Relaxed structures: Hf2Ti2NbN5

A uniaxial stress strained Hf2Ti2NbN5 along [001]. Positive strain is tensile. Indices refer to the conventional cell of the ordered crystal (Cm). On the tetragonal axes of the simpler crystal in which Ti and Hf aren't told apart, [001] is of the type <100>. The atoms and the rest of the lattice relaxed, so that the only stress is the imposed one.

Hf2Ti2NbN5 (Cm), -1% uniaxial strain along [001], relaxed in PBEsol (VASP):
{"group": "Cm", "cell": {"a": 9.715, "b": 4.371, "c": 6.841, "beta": 134.39}, "sites": [["Hf", "2a", 0.0937, 0.5, 0.391], ["Hf", "2a", 0.4002, 0, 0.6045], ["N", "2a", 0.0053, 0.5, 0.0032], ["N", "2a", 0.093, 0, 0.3876], ["N", "2a", 0.2066, 0.5, 0.8095], ["N", "2a", 0.2994, 0, 0.2055], ["N", "2a", 0.3929, 0.5, 0.5937], ["Nb", "2a", 0.1968, 0, 0.8063], ["Ti", "2a", 0.0094, 0, 0.9987], ["Ti", "2a", 0.3028, 0.5, 0.2001]]}

Hf2Ti2NbN5 (Cm), +1% uniaxial strain along [001], relaxed in PBEsol (VASP):
{"group": "Cm", "cell": {"a": 9.806, "b": 4.361, "c": 6.897, "beta": 134.62}, "sites": [["Hf", "2a", 0.2038, 0, 0.7965], ["Hf", "2a", 0.296, 0.5, 0.1972], ["N", "2a", 0.0029, 0.5, 0.0082], ["N", "2a", 0.0927, 0, 0.3914], ["N", "2a", 0.2045, 0.5, 0.7982], ["N", "2a", 0.2989, 0, 0.1923], ["N", "2a", 0.3983, 0.5, 0.6048], ["Nb", "2a", 0.3901, 0, 0.5886], ["Ti", "2a", 0.0106, 0, 0.0184], ["Ti", "2a", 0.1022, 0.5, 0.4043]]}

Hf2Ti2NbN5 (Cm), +2% uniaxial strain along [001], relaxed in PBEsol (VASP):
{"group": "Cm", "cell": {"a": 9.828, "b": 4.356, "c": 6.877, "beta": 134.18}, "sites": [["Hf", "2a", 0.2044, 0, 0.7967], ["Hf", "2a", 0.296, 0.5, 0.1977], ["N", "2a", 0.0033, 0.5, 0.0087], ["N", "2a", 0.092, 0, 0.3904], ["N", "2a", 0.2039, 0.5, 0.7979], ["N", "2a", 0.2987, 0, 0.1926], ["N", "2a", 0.399, 0.5, 0.6054], ["Nb", "2a", 0.3898, 0, 0.5893], ["Ti", "2a", 0.0106, 0, 0.0175], ["Ti", "2a", 0.1023, 0.5, 0.4039]]}

Hf2Ti2NbN5 (Cm), +2% uniaxial strain along [001], other dimensions held, relaxed in PBEsol (VASP):
{"group": "Cm", "cell": {"a": 9.865, "b": 4.366, "c": 6.918, "beta": 134.4}, "sites": [["Hf", "2a", 0.2045, 0, 0.6121], ["Hf", "2a", 0.2957, 0.5, 0.3943], ["N", "2a", 0.003, 0.5, 0.9978], ["N", "2a", 0.0918, 0, 0.7928], ["N", "2a", 0.2035, 0.5, 0.6096], ["N", "2a", 0.2991, 0, 0.4054], ["N", "2a", 0.399, 0.5, 0.1929], ["Nb", "2a", 0.3886, 0, 0.1892], ["Ti", "2a", 0.0112, 0, 0.0032], ["Ti", "2a", 0.1036, 0.5, 0.8026]]}
